Relaxed structures: CdZnSiTe4

The Zn and Cd atoms of CdZnSiTe4 were arranged in different patterns on the sites that they share. All patterns used one cell of 14 atoms with 4 of these sites, and the atoms and the lattice relaxed.

CdZnSiTe4 (C2), relaxed in PBEsol (VASP):
{"group": "C2", "cell": {"a": 8.877, "b": 11.115, "c": 6.279, "beta": 134.98}, "sites": [["Cd", "2a", 0, 0, 0], ["Si", "2b", 0, 0.25, 0.5], ["Te", "4c", 0.2375, 0.6419, 0.4756], ["Te", "4c", 0.238, 0.3581, 0.0005], ["Zn", "2a", 0, 0.5001, 0]]}
